Relaxed structures: InAlO3

In InAlO3, one O atom in 18 (4-fold site) was replaced by N, F or P. All runs used one cell of 30 atoms, in which the atoms and the lattice relaxed.

N substituting for O (4-fold site) in InAlO3 (P63/mmc), 1 in 18, spin-polarized, relaxed in r2SCAN (VASP):
{"group": "P31m", "cell": {"a": 5.637, "c": 11.945}, "sites": [["Al", "1a", 0, 0, 0.7469], ["Al", "2b", "1/3", "2/3", 0.7496], ["Al", "3c", 0, 0.3342, 0.2511], ["In", "3c", 0, 0.6663, 0.4997], ["In", "3c", 0, 0.6677, 0.0009], ["N", "1a", 0, 0, 0.9065], ["O", "1a", 0, 0, 0.5909], ["O", "2b", "1/3", "2/3", 0.5913], ["O", "2b", "1/3", "2/3", 0.9075], ["O", "3c", 0, 0.3336, 0.4083], ["O", "3c", 0, 0.3394, 0.0942], ["O", "3c", 0, 0.664, 0.7473], ["O", "3c", 0, 0.6681, 0.2514]]}

N substituting for O (4-fold site) in InAlO3 (P63/mmc), 1 in 18, spin-polarized, relaxed in PBEsol (Quantum ESPRESSO):
{"group": "P31m", "cell": {"a": 5.638, "c": 11.931}, "sites": [["Al", "1a", 0, 0, 0.7478], ["Al", "2b", "1/3", "2/3", 0.7498], ["Al", "3c", 0, 0.3344, 0.2509], ["In", "3c", 0, 0.6665, 0.4999], ["In", "3c", 0, 0.6685, 0.0002], ["N", "1a", 0, 0, 0.908], ["O", "1a", 0, 0, 0.5905], ["O", "2b", "1/3", "2/3", 0.5908], ["O", "2b", "1/3", "2/3", 0.9079], ["O", "3c", 0, 0.3338, 0.4091], ["O", "3c", 0, 0.3409, 0.0934], ["O", "3c", 0, 0.664, 0.7473], ["O", "3c", 0, 0.6684, 0.2514]]}

F substituting for O (4-fold site) in InAlO3 (P63/mmc), 1 in 18, relaxed in r2SCAN (VASP):
{"group": "P31m", "cell": {"a": 5.66, "c": 12.023}, "sites": [["Al", "1a", 0, 0, 0.7375], ["Al", "2b", "1/3", "2/3", 0.7495], ["Al", "3c", 0, 0.3316, 0.2523], ["F", "1a", 0, 0, 0.8994], ["In", "3c", 0, 0.6537, 0.0061], ["In", "3c", 0, 0.6641, 0.4987], ["O", "1a", 0, 0, 0.5868], ["O", "2b", "1/3", "2/3", 0.5927], ["O", "2b", "1/3", "2/3", 0.9076], ["O", "3c", 0, 0.3227, 0.0937], ["O", "3c", 0, 0.332, 0.4079], ["O", "3c", 0, 0.664, 0.2506], ["O", "3c", 0, 0.6725, 0.7497]]}

F substituting for O (4-fold site) in InAlO3 (P63/mmc), 1 in 18, relaxed in PBEsol (Quantum ESPRESSO):
{"group": "P31m", "cell": {"a": 5.66, "c": 12.013}, "sites": [["Al", "1a", 0, 0, 0.7376], ["Al", "2b", "1/3", "2/3", 0.7497], ["Al", "3c", 0, 0.3315, 0.2521], ["F", "1a", 0, 0, 0.901], ["In", "3c", 0, 0.6529, 0.0063], ["In", "3c", 0, 0.664, 0.4987], ["O", "1a", 0, 0, 0.5861], ["O", "2b", "1/3", "2/3", 0.592], ["O", "2b", "1/3", "2/3", 0.9089], ["O", "3c", 0, 0.3216, 0.0924], ["O", "3c", 0, 0.3319, 0.4084], ["O", "3c", 0, 0.6638, 0.2498], ["O", "3c", 0, 0.6722, 0.7504]]}

P substituting for O (4-fold site) in InAlO3 (P63/mmc), 1 in 18, spin-polarized, relaxed in r2SCAN (VASP):
{"group": "P31m", "cell": {"a": 5.663, "c": 12.375}, "sites": [["Al", "1a", 0, 0, 0.7209], ["Al", "2b", "1/3", "2/3", 0.7465], ["Al", "3c", 0, 0.3335, 0.2565], ["In", "3c", 0, 0.6488, 0.0143], ["In", "3c", 0, 0.6611, 0.4959], ["O", "1a", 0, 0, 0.5786], ["O", "2b", "1/3", "2/3", 0.5861], ["O", "2b", "1/3", "2/3", 0.9084], ["O", "3c", 0, 0.3316, 0.4078], ["O", "3c", 0, 0.3375, 0.1049], ["O", "3c", 0, 0.6589, 0.7368], ["O", "3c", 0, 0.6677, 0.2562], ["P", "1a", 0, 0, 0.9017]]}

P substituting for O (4-fold site) in InAlO3 (P63/mmc), 1 in 18, spin-polarized, relaxed in PBEsol (Quantum ESPRESSO):
{"group": "P31m", "cell": {"a": 5.66, "c": 12.369}, "sites": [["Al", "1a", 0, 0, 0.7203], ["Al", "2b", "1/3", "2/3", 0.7471], ["Al", "3c", 0, 0.3337, 0.2566], ["In", "3c", 0, 0.6481, 0.014], ["In", "3c", 0, 0.6607, 0.496], ["O", "1a", 0, 0, 0.5774], ["O", "2b", "1/3", "2/3", 0.5858], ["O", "2b", "1/3", "2/3", 0.9087], ["O", "3c", 0, 0.3316, 0.4086], ["O", "3c", 0, 0.3375, 0.1041], ["O", "3c", 0, 0.6597, 0.737], ["O", "3c", 0, 0.6678, 0.2561], ["P", "1a", 0, 0, 0.9019]]}
